Computed properties of Na2SnZrS4 (P2/m)

This crystal was built from Na2SnZrSe4 (P2/m) by replacing Se by S.

Our DFT code relaxed the cell in r2SCAN, with our DFT code's soft PAW datasets, plane waves to 500 eV, Gaussian smearing of 0.02 eV. A copy was also relaxed with the hybrid HSE06 (VASP) and PBEsol (our DFT code).

Computing times, on virtual CPUs of a shared AMD EPYC server
Method | k-points | One run
r2SCAN (our DFT code) | 4×6×4 | 43 s on 1 CPU
PBEsol (our DFT code) | 4×6×4 | 23 s on 1 CPU
OFR2 (VASP) | 4×6×4 | not given
r2SCAN0 (VASP) | 2×4×2 | not given
HSE06 (VASP) | 3×4×3 | not given
One run is the wall time to compute the 8-atom cell from scratch, at fixed geometry with those k-points, plus any analysis of its bands, orbitals and charges, which differs between methods. Semilocal runs correct the energies, forces and stresses of HSE06 (VASP) for a coarse k-mesh, and a single run's time leaves them out.

The formation energy's elemental references include the S8 molecule. The HSE06 k-mesh is coarse, which can put its gap about 0.1 eV off.

{"space_group": "P2/m (No. 10)", "abc_angstrom": [6.869, 3.868, 6.979], "angles": [90, 108.47, 90], "sites": [["Na", "1a", 0, 0, 0], ["Na", "1f", 0, 0.5, 0.5], ["S", "2m", 0.7196, 0, 0.223], ["S", "2n", 0.2742, 0.5, 0.2301], ["Zr", "1e", 0.5, 0.5, 0], ["Sn", "1g", 0.5, 0, 0.5]]}

Na has 6 S at 2.82 to 3.06 Å; Zr has 6 S at 2.56 to 2.64 Å; Sn has 6 S at 2.80 Å.

Band gap (eV): r2SCAN gives 0.00, HSE06 gives 0.25, PBEsol gives 0.00
Formation energy (eV/atom): r2SCAN gives −1.381, HSE06 gives −1.263, PBEsol gives −1.225
Volume per atom (Å³): r2SCAN gives 21.98, HSE06 gives 22.06, PBEsol gives 21.41
Bulk modulus (GPa): PBEsol gives 45
Shear modulus (GPa): PBEsol gives 30
Debye temperature from elasticity (K): PBEsol gives 337

It has no band gap in r2SCAN. r2SCAN0 typically makes a semiconductor's gap 0.7 eV too wide. The hybrid r2SCAN0 in the program VASP disagrees on the band gap, giving 0.96 eV. mBJ in the program VASP has no result, as it failed a test of convergence.

At 0 K, r2SCAN finds no imaginary vibration at the zone centre.